Relaxed structures: PbFBr

In PbFBr, one Br atom in 8 was replaced by S or I. All runs used one cell of 24 atoms, in which the atoms and the lattice relaxed.

S substituting for Br in PbFBr (P4/nmm), 1 in 8, spin-polarized, relaxed in PBEsol (VASP):
{"group": "I4mm", "cell": {"a": 8.246, "c": 15.12}, "sites": [["Br", "2a", 0, 0, 0.8239], ["Br", "4b", 0, 0.5, 0.3235], ["Br", "8c", 0.2439, 0.2439, 0.18], ["F", "8d", 0, 0.2459, 0.5031], ["F", "8d", 0, 0.2548, 0.998], ["Pb", "2a", 0, 0, 0.0843], ["Pb", "2a", 0, 0, 0.6023], ["Pb", "4b", 0, 0.5, 0.0948], ["Pb", "8c", 0.243, 0.243, 0.3979], ["S", "2a", 0, 0, 0.3364]]}

I substituting for Br in PbFBr (P4/nmm), 1 in 8, relaxed in PBEsol (VASP):
{"group": "I4mm", "cell": {"a": 8.296, "c": 15.414}, "sites": [["Br", "2a", 0, 0, 0.8246], ["Br", "4b", 0, 0.5, 0.325], ["Br", "8c", 0.2471, 0.2471, 0.6737], ["F", "8d", 0, 0.25, 0.0016], ["F", "8d", 0, 0.2516, 0.4995], ["I", "2a", 0, 0, 0.3166], ["Pb", "2a", 0, 0, 0.0963], ["Pb", "2a", 0, 0, 0.5948], ["Pb", "4b", 0, 0.5, 0.097], ["Pb", "8c", 0.2471, 0.2471, 0.9061]]}
